Ta4NbV3C4 (Pm)

This crystal was derived from Ta4NbMo3C4 (Pm; itself made from Ta2C by substitution) by replacing Mo by V.

How was it computed?
The geometry is from r2SCAN (VASP, 520 eV cutoff) under symmetry constraints. Values from PBEsol (VASP) and the machine-learned potential MACE-MPA-0 follow a separate relaxation.

Computing times, on virtual CPUs of a shared Intel Xeon server
Method | k-points | One run
r2SCAN (VASP) | 7×11×3 | 5.1 min on 4 CPUs
PBEsol (VASP) | 7×11×3 | 2.1 min on 4 CPUs
r2SCAN+rVV10 (VASP) | 7×11×3 | 4.6 min on 4 CPUs
MACE-MPA-0 | n/a | under 1 s on 1 CPU
One run is the wall time to compute the 12-atom cell from scratch, at fixed geometry with those k-points, plus any analysis of its bands, orbitals and charges, which differs between methods.

The formation energy's elemental references include diamond-cubic C. The density of states is a broadened average over interpolated bands, and can be 20% or more from the value at the Fermi level itself.

What does the calculation predict?
Property | Method and value
Formation energy (eV/atom) | r2SCAN gives −0.626, PBEsol gives −0.562, MACE-MPA-0 gives −0.549
Volume per atom (Å³) | r2SCAN gives 12.79, PBEsol gives 12.56, MACE-MPA-0 gives 12.88
Bulk modulus (GPa) | MACE-MPA-0 gives 242
Density of states within 0.4 eV of E_F (states/eV per atom) | r2SCAN gives 0.39, PBEsol gives 0.43

It has no band gap in r2SCAN, and the states at the Fermi level are mainly V d and Ta d.

What is known of its stability?
At 0 K, MACE-MPA-0 finds no imaginary vibration in a supercell of 48 atoms.

Where are the atoms?
data_Ta4NbV3C4
_symmetry_space_group_name_H-M 'Pm'
_symmetry_Int_Tables_number 6
_cell_length_a 4.815
_cell_length_b 3.06
_cell_length_c 10.421
_cell_angle_alpha 90
_cell_angle_beta 92.26
_cell_angle_gamma 90
loop_
_atom_site_label
_atom_site_fract_x
_atom_site_fract_y
_atom_site_fract_z
C1 0.0131 0 0.0047
C2 0.9976 0.5 0.2517
C3 0.9826 0 0.498
C4 0.9899 0.5 0.7457
Nb1 0.2794 0.5 0.0975
V1 0.7752 0 0.1639
V2 0.2248 0 0.3381
V3 0.7559 0 0.6618
Ta1 0.7195 0.5 0.4061
Ta2 0.2526 0.5 0.5823
Ta3 0.7516 0.5 0.9157
Ta4 0.2579 0 0.8346